Relaxed structures: TiPt9Cu2

One point defect at a time was put into TiPt9Cu2: Cu vacancy; Pt vacancy (site 3 of 4); Pt vacancy (site 4 of 4). The perfect cell has 48 atoms. Its lattice was held, and the atoms relaxed.

A neutral Cu vacancy in TiPt9Cu2 (P4/mmm), 48-atom cell, relaxed in r2SCAN:
{"group": "I4mm", "cell": {"a": 7.778, "c": 23.225}, "sites": [["Cu", "2a", 0, 0, 0.3308], ["Cu", "2a", 0, 0, 0.6691], ["Cu", "2a", 0, 0, 0.8308], ["Cu", "4b", 0, 0.5, 0.1688], ["Cu", "4b", 0, 0.5, 0.3309], ["Pt", "8c", 0.2486, 0.2486, 0.1666], ["Pt", "8c", 0.2494, 0.2494, 0.3329], ["Pt", "8c", 0.2499, 0.2499, 0.0003], ["Pt", "8d", 0, 0.2471, 0.2487], ["Pt", "8d", 0, 0.2487, 0.0839], ["Pt", "8d", 0, 0.2499, 0.4169], ["Pt", "8d", 0, 0.2501, 0.9169], ["Pt", "8d", 0, 0.2508, 0.5839], ["Pt", "8d", 0, 0.2515, 0.7497], ["Ti", "2a", 0, 0, 0.0006], ["Ti", "2a", 0, 0, 0.5003], ["Ti", "4b", 0, 0.5, 0.0007]]}

A neutral Cu vacancy in TiPt9Cu2 (P4/mmm), 48-atom cell, relaxed in PBEsol:
{"group": "I4mm", "cell": {"a": 7.729, "c": 23.117}, "sites": [["Cu", "2a", 0, 0, 0.3309], ["Cu", "2a", 0, 0, 0.6689], ["Cu", "2a", 0, 0, 0.831], ["Cu", "4b", 0, 0.5, 0.1687], ["Cu", "4b", 0, 0.5, 0.331], ["Pt", "8c", 0.2486, 0.2486, 0.1667], ["Pt", "8c", 0.2494, 0.2494, 0.3329], ["Pt", "8c", 0.2499, 0.2499, 0.0003], ["Pt", "8d", 0, 0.2472, 0.2487], ["Pt", "8d", 0, 0.2486, 0.084], ["Pt", "8d", 0, 0.2499, 0.4168], ["Pt", "8d", 0, 0.2501, 0.9168], ["Pt", "8d", 0, 0.2508, 0.5839], ["Pt", "8d", 0, 0.2515, 0.7497], ["Ti", "2a", 0, 0, 0.0006], ["Ti", "2a", 0, 0, 0.5004], ["Ti", "4b", 0, 0.5, 0.0006]]}

A neutral Pt vacancy (site 3 of 4) in TiPt9Cu2 (P4/mmm), 48-atom cell, relaxed in r2SCAN:
{"group": "I4mm", "cell": {"a": 7.778, "c": 23.225}, "sites": [["Cu", "8c", 0.2463, 0.2463, 0.4186], ["Cu", "8c", 0.2495, 0.2495, 0.5805], ["Pt", "2a", 0, 0, 0.083], ["Pt", "2a", 0, 0, 0.2516], ["Pt", "2a", 0, 0, 0.5825], ["Pt", "2a", 0, 0, 0.7499], ["Pt", "2a", 0, 0, 0.9168], ["Pt", "4b", 0, 0.5, 0.0829], ["Pt", "4b", 0, 0.5, 0.2503], ["Pt", "4b", 0, 0.5, 0.4169], ["Pt", "8d", 0, 0.2447, 0.4982], ["Pt", "8d", 0, 0.2472, 0.3348], ["Pt", "8d", 0, 0.2495, 0.167], ["Pt", "8d", 0, 0.2507, 0.8337], ["Pt", "8d", 0, 0.2509, 0.6666], ["Pt", "8d", 0, 0.2512, 0.9995], ["Ti", "8c", 0.2496, 0.2496, 0.2509]]}

A neutral Pt vacancy (site 3 of 4) in TiPt9Cu2 (P4/mmm), 48-atom cell, relaxed in PBEsol:
{"group": "I4mm", "cell": {"a": 7.729, "c": 23.117}, "sites": [["Cu", "8c", 0.2463, 0.2463, 0.4185], ["Cu", "8c", 0.2496, 0.2496, 0.5807], ["Pt", "2a", 0, 0, 0.083], ["Pt", "2a", 0, 0, 0.2516], ["Pt", "2a", 0, 0, 0.5824], ["Pt", "2a", 0, 0, 0.7498], ["Pt", "2a", 0, 0, 0.9168], ["Pt", "4b", 0, 0.5, 0.0827], ["Pt", "4b", 0, 0.5, 0.2504], ["Pt", "4b", 0, 0.5, 0.417], ["Pt", "8d", 0, 0.2451, 0.4983], ["Pt", "8d", 0, 0.2475, 0.3348], ["Pt", "8d", 0, 0.2495, 0.1669], ["Pt", "8d", 0, 0.2505, 0.8338], ["Pt", "8d", 0, 0.2509, 0.6665], ["Pt", "8d", 0, 0.2509, 0.9995], ["Ti", "8c", 0.2496, 0.2496, 0.2509]]}

A neutral Pt vacancy (site 4 of 4) in TiPt9Cu2 (P4/mmm), 48-atom cell, relaxed in r2SCAN:
{"group": "Imm2", "cell": {"a": 7.778, "b": 7.778, "c": 23.225}, "sites": [["Cu", "4c", 0.2461, 0, 0.417], ["Cu", "4c", 0.2486, 0.5, 0.4182], ["Cu", "4c", 0.2499, 0, 0.5809], ["Cu", "4c", 0.2499, 0.5, 0.5815], ["Pt", "2a", 0, 0, 0.1678], ["Pt", "2a", 0, 0, 0.4987], ["Pt", "2a", 0, 0, 0.666], ["Pt", "2a", 0, 0, 0.8331], ["Pt", "2a", 0, 0, 0.9998], ["Pt", "2b", 0, 0.5, 0.1659], ["Pt", "2b", 0, 0.5, 0.3327], ["Pt", "2b", 0, 0.5, 0.5003], ["Pt", "2b", 0, 0.5, 0.6685], ["Pt", "2b", 0, 0.5, 0.8337], ["Pt", "2b", 0, 0.5, 0.9994], ["Pt", "4d", 0, 0.2436, 0.2517], ["Pt", "4d", 0, 0.2451, 0.4142], ["Pt", "4d", 0, 0.2482, 0.0833], ["Pt", "4d", 0, 0.2487, 0.9159], ["Pt", "4d", 0, 0.2489, 0.7509], ["Pt", "4d", 0, 0.2516, 0.5835], ["Pt", "8e", 0.2447, 0.2425, 0.3333], ["Pt", "8e", 0.249, 0.251, 0.1678], ["Pt", "8e", 0.2491, 0.2493, 0.4993], ["Ti", "4c", 0.2462, 0, 0.252], ["Ti", "4c", 0.2488, 0, 0.7506]]}

A neutral Pt vacancy (site 4 of 4) in TiPt9Cu2 (P4/mmm), 48-atom cell, relaxed in PBEsol:
{"group": "Imm2", "cell": {"a": 7.729, "b": 7.729, "c": 23.117}, "sites": [["Cu", "4c", 0.246, 0, 0.4169], ["Cu", "4c", 0.2488, 0.5, 0.4181], ["Cu", "4c", 0.2498, 0, 0.5811], ["Cu", "4c", 0.2499, 0.5, 0.5816], ["Pt", "2a", 0, 0, 0.1678], ["Pt", "2a", 0, 0, 0.499], ["Pt", "2a", 0, 0, 0.666], ["Pt", "2a", 0, 0, 0.8332], ["Pt", "2a", 0, 0, 0.9998], ["Pt", "2b", 0, 0.5, 0.1659], ["Pt", "2b", 0, 0.5, 0.333], ["Pt", "2b", 0, 0.5, 0.4999], ["Pt", "2b", 0, 0.5, 0.6683], ["Pt", "2b", 0, 0.5, 0.8337], ["Pt", "2b", 0, 0.5, 0.9995], ["Pt", "4d", 0, 0.2447, 0.2515], ["Pt", "4d", 0, 0.245, 0.4145], ["Pt", "4d", 0, 0.2485, 0.0832], ["Pt", "4d", 0, 0.2492, 0.7508], ["Pt", "4d", 0, 0.2493, 0.9162], ["Pt", "4d", 0, 0.2517, 0.5833], ["Pt", "8e", 0.2452, 0.2437, 0.3334], ["Pt", "8e", 0.2491, 0.2506, 0.1676], ["Pt", "8e", 0.2492, 0.2494, 0.4993], ["Ti", "4c", 0.2463, 0, 0.2519], ["Ti", "4c", 0.2492, 0, 0.7505]]}
